La2F3Br3 (P-6)

La2F3Br3 was modelled from La2Cl3Br3 (P-6; itself made from LaCl3 by substitution) by replacing Cl by F.

How was it computed?
The geometry is from PBEsol (VASP, 520 eV cutoff) under symmetry constraints. Values from the machine-learned potential PET-MAD-S 1.6 follow a separate relaxation.

Computing times, on virtual CPUs of a shared server
Method | k-points | One run
PBEsol (VASP) | 4×4×6 | 1.8 min on 1 CPU
PET-MAD-S 1.6 | n/a | under 1 s on 1 CPU
One run is the wall time to compute the 8-atom cell from scratch, at fixed geometry with those k-points, plus any analysis of its bands, orbitals and charges, which differs between methods.

The formation energy's elemental references include the Br2 molecule.

What does the calculation predict?
Property | Method and value
Band gap (eV) | PBEsol gives 3.62
Formation energy (eV/atom) | PBEsol gives −3.115, PET-MAD-S 1.6 gives −3.412
Volume per atom (Å³) | PBEsol gives 21.28, PET-MAD-S 1.6 gives 21.99
Bulk modulus (GPa) | PBEsol gives 56, PET-MAD-S 1.6 gives 58
Harmonic-mean electron mass (m_e) | PBEsol gives 1.415

In PBEsol the gap is direct; the valence edge is mainly Br p; the conduction edge is mainly La d and La f.

What is known of its stability?
At 0 K, PBEsol finds no imaginary vibration at the zone centre.

Where are the atoms?
The crystal is hexagonal (P-6). Its primitive cell in JSON:
{"lattice_angstrom": [[7.0151, 0.0, 0.0], [-3.5076, 6.0753, 0.0], [0.0, 0.0, 3.9937]], "species": ["F", "F", "F", "Br", "Br", "Br", "La", "La"], "fractional": [[0.513, 0.6013, 0.5], [0.0883, 0.487, 0.5], [0.3987, 0.9117, 0.5], [0.9036, 0.6875, 0.0], [0.3125, 0.2161, 0.0], [0.7839, 0.0964, 0.0], [0.6667, 0.3333, 0.5], [0.3333, 0.6667, 0.0]]}